Relaxed structures: InSe

In InSe, every Se atom was replaced by S or Te. Each began in the structure of InSe, and the atoms and the lattice relaxed within its symmetry.

InSe (R3m), relaxed in optB86b-vdW (VASP):
{"group": "R3m", "cell": {"a": 4.048, "c": 25.122}, "sites": [["In", "3a", 0, 0, 0.1099], ["In", "3a", 0, 0, 0.9985], ["Se", "3a", 0, 0, 0.2805], ["Se", "3a", 0, 0, 0.4947]]}

InSe (R3m), relaxed in vdW-DF2 (VASP):
{"group": "R3m", "cell": {"a": 4.251, "c": 25.933}, "sites": [["In", "3a", 0, 0, 0.0019], ["In", "3a", 0, 0, 0.8897], ["Se", "3a", 0, 0, 0.5072], ["Se", "3a", 0, 0, 0.7176]]}

InS (R3m), relaxed in r2SCAN+D3(BJ) (our DFT code):
{"group": "R3m", "cell": {"a": 3.872, "c": 24.398}, "sites": [["In", "3a", 0, 0, 0.1114], ["In", "3a", 0, 0, 0.9971], ["S", "3a", 0, 0, 0.2826], ["S", "3a", 0, 0, 0.4925]]}

InS (R3m), relaxed in rVV10 (our DFT code):
{"group": "R3m", "cell": {"a": 3.947, "c": 24.222}, "sites": [["In", "3a", 0, 0, 0.0043], ["In", "3a", 0, 0, 0.8872], ["S", "3a", 0, 0, 0.5051], ["S", "3a", 0, 0, 0.7197]]}

InS (R3m), relaxed in optB86b-vdW (VASP):
{"group": "R3m", "cell": {"a": 3.886, "c": 24.289}, "sites": [["In", "3a", 0, 0, 0.1119], ["In", "3a", 0, 0, 0.9966], ["S", "3a", 0, 0, 0.2808], ["S", "3a", 0, 0, 0.4943]]}

InS (R3m), relaxed in vdW-DF2 (VASP):
{"group": "R3m", "cell": {"a": 4.059, "c": 24.931}, "sites": [["In", "3a", 0, 0, 0.004], ["In", "3a", 0, 0, 0.8875], ["S", "3a", 0, 0, 0.5074], ["S", "3a", 0, 0, 0.7175]]}

InS (R3m), relaxed in r2SCAN+D4 (our DFT code):
{"group": "R3m", "cell": {"a": 3.877, "c": 24.538}, "sites": [["In", "3a", 0, 0, 0.0027], ["In", "3a", 0, 0, 0.8888], ["S", "3a", 0, 0, 0.5081], ["S", "3a", 0, 0, 0.7168]]}

InTe (R3m), relaxed in r2SCAN+D3(BJ) (our DFT code):
{"group": "R3m", "cell": {"a": 4.318, "c": 26.722}, "sites": [["In", "3a", 0, 0, 0.8938], ["In", "3a", 0, 0, 0.9978], ["Te", "3a", 0, 0, 0.509], ["Te", "3a", 0, 0, 0.7158]]}

InTe (R3m), relaxed in rVV10 (our DFT code):
{"group": "R3m", "cell": {"a": 4.412, "c": 26.383}, "sites": [["In", "3a", 0, 0, 0.0005], ["In", "3a", 0, 0, 0.1078], ["Te", "3a", 0, 0, 0.2811], ["Te", "3a", 0, 0, 0.4942]]}

InTe (R3m), relaxed in optB86b-vdW (VASP):
{"group": "R3m", "cell": {"a": 4.34, "c": 26.41}, "sites": [["In", "3a", 0, 0, 0.0012], ["In", "3a", 0, 0, 0.1071], ["Te", "3a", 0, 0, 0.2816], ["Te", "3a", 0, 0, 0.4937]]}

InTe (R3m), relaxed in vdW-DF2 (VASP):
{"group": "R3m", "cell": {"a": 4.564, "c": 27.496}, "sites": [["In", "3a", 0, 0, 0.8928], ["In", "3a", 0, 0, 0.9989], ["Te", "3a", 0, 0, 0.5088], ["Te", "3a", 0, 0, 0.716]]}

InTe (R3m), relaxed in r2SCAN+D4 (our DFT code):
{"group": "R3m", "cell": {"a": 4.325, "c": 26.905}, "sites": [["In", "3a", 0, 0, 0.0025], ["In", "3a", 0, 0, 0.1059], ["Te", "3a", 0, 0, 0.2849], ["Te", "3a", 0, 0, 0.4903]]}

InS (R3m), held on the lattice of InSe, relaxed in r2SCAN+D3(BJ) (our DFT code):
{"group": "R3m", "cell": {"a": 4.023, "c": 25.306}, "sites": [["In", "3a", 0, 0, 0.0014], ["In", "3a", 0, 0, 0.8901], ["S", "3a", 0, 0, 0.5138], ["S", "3a", 0, 0, 0.7111]]}

InS (R3m), held on the lattice of InSe, relaxed in rVV10 (our DFT code):
{"group": "R3m", "cell": {"a": 4.117, "c": 25.056}, "sites": [["In", "3a", 0, 0, 0.0031], ["In", "3a", 0, 0, 0.8883], ["S", "3a", 0, 0, 0.5111], ["S", "3a", 0, 0, 0.7138]]}

InS (R3m), held on the lattice of InSe, relaxed in optB86b-vdW (VASP):
{"group": "R3m", "cell": {"a": 4.048, "c": 25.13}, "sites": [["In", "3a", 0, 0, 0.1106], ["In", "3a", 0, 0, 0.9979], ["S", "3a", 0, 0, 0.2869], ["S", "3a", 0, 0, 0.4882]]}

InS (R3m), held on the lattice of InSe, relaxed in vdW-DF2 (VASP):
{"group": "R3m", "cell": {"a": 4.251, "c": 25.932}, "sites": [["In", "3a", 0, 0, 0.1112], ["In", "3a", 0, 0, 0.9973], ["S", "3a", 0, 0, 0.2889], ["S", "3a", 0, 0, 0.4862]]}

InS (R3m), held on the lattice of InSe, relaxed in r2SCAN+D4 (our DFT code):
{"group": "R3m", "cell": {"a": 4.029, "c": 25.468}, "sites": [["In", "3a", 0, 0, 0.1095], ["In", "3a", 0, 0, 0.999], ["S", "3a", 0, 0, 0.2897], ["S", "3a", 0, 0, 0.4854]]}
